Relaxed structures: SbTe2I

One point defect at a time was put into SbTe2I: I vacancy; Sb vacancy. The perfect cell has 32 atoms. Its lattice was held, and the atoms relaxed.

SbTe2I (Pmma), relaxed in r2SCAN (VASP):
{"group": "Pmma", "cell": {"a": 11.753, "b": 4.348, "c": 5.827}, "sites": [["I", "2e", 0.25, 0, 0.349], ["Sb", "2c", 0, 0, 0.5], ["Te", "4j", 0.0857, 0.5, 0.8418]]}

A neutral I vacancy in SbTe2I (Pmma), 32-atom cell, relaxed in r2SCAN (VASP):
{"group": "Amm2", "cell": {"a": 11.753, "b": 17.392, "c": 11.654}, "sites": [["I", "2a", 0, 0, 0.6754], ["I", "2b", 0.5, 0, 0.3038], ["I", "2b", 0.5, 0, 0.8324], ["I", "4d", 0, 0.2429, 0.1729], ["I", "4e", 0.5, 0.2491, 0.3287], ["Sb", "4c", 0.2428, 0, 0.2541], ["Sb", "4c", 0.2504, 0, 0.7531], ["Sb", "8f", 0.2517, 0.2482, 0.2478], ["Te", "8f", 0.1641, 0.1257, 0.9213], ["Te", "8f", 0.1666, 0.1224, 0.4206], ["Te", "8f", 0.3355, 0.1244, 0.0793], ["Te", "8f", 0.3374, 0.125, 0.5816]]}

A neutral I vacancy in SbTe2I (Pmma), 32-atom cell, relaxed in PBEsol (VASP):
{"group": "Amm2", "cell": {"a": 11.559, "b": 17.025, "c": 11.328}, "sites": [["I", "2a", 0, 0, 0.6697], ["I", "2b", 0.5, 0, 0.3038], ["I", "2b", 0.5, 0, 0.838], ["I", "4d", 0, 0.2424, 0.1692], ["I", "4e", 0.5, 0.2494, 0.3359], ["Sb", "4c", 0.2404, 0, 0.2506], ["Sb", "4c", 0.251, 0, 0.7515], ["Sb", "8f", 0.2517, 0.2482, 0.2492], ["Te", "8f", 0.1585, 0.1255, 0.9222], ["Te", "8f", 0.1619, 0.1232, 0.4229], ["Te", "8f", 0.3407, 0.1233, 0.0774], ["Te", "8f", 0.345, 0.1249, 0.5797]]}

A neutral Sb vacancy in SbTe2I (Pmma), 32-atom cell, relaxed in r2SCAN (VASP):
{"group": "C2/m", "cell": {"a": 11.654, "b": 17.392, "c": 11.753, "beta": 90.0}, "sites": [["I", "4i", 0.0741, 0, 0.7594], ["I", "4i", 0.0787, 0.5, 0.75], ["I", "8j", 0.0797, 0.251, 0.751], ["Sb", "2a", 0, 0, 0], ["Sb", "2b", 0, 0.5, 0], ["Sb", "2d", 0, 0.5, 0.5], ["Sb", "4g", 0, 0.2478, 0], ["Sb", "4h", 0, 0.2404, 0.5], ["Te", "8j", 0.151, 0.1068, 0.4359], ["Te", "8j", 0.1714, 0.1222, 0.0895], ["Te", "8j", 0.1715, 0.3732, 0.4192], ["Te", "8j", 0.1723, 0.3732, 0.0833]]}

A neutral Sb vacancy in SbTe2I (Pmma), 32-atom cell, relaxed in PBEsol (VASP):
{"group": "C2/m", "cell": {"a": 11.328, "b": 17.025, "c": 11.559, "beta": 90.0}, "sites": [["I", "4i", 0.0678, 0, 0.7517], ["I", "4i", 0.0856, 0.5, 0.7499], ["I", "8j", 0.0862, 0.2507, 0.7504], ["Sb", "2a", 0, 0, 0], ["Sb", "2b", 0, 0.5, 0], ["Sb", "2d", 0, 0.5, 0.5], ["Sb", "4g", 0, 0.2493, 0], ["Sb", "4h", 0, 0.2401, 0.5], ["Te", "8j", 0.1509, 0.1012, 0.4287], ["Te", "8j", 0.1731, 0.3721, 0.4158], ["Te", "8j", 0.174, 0.3744, 0.0917], ["Te", "8j", 0.1745, 0.1232, 0.0934]]}
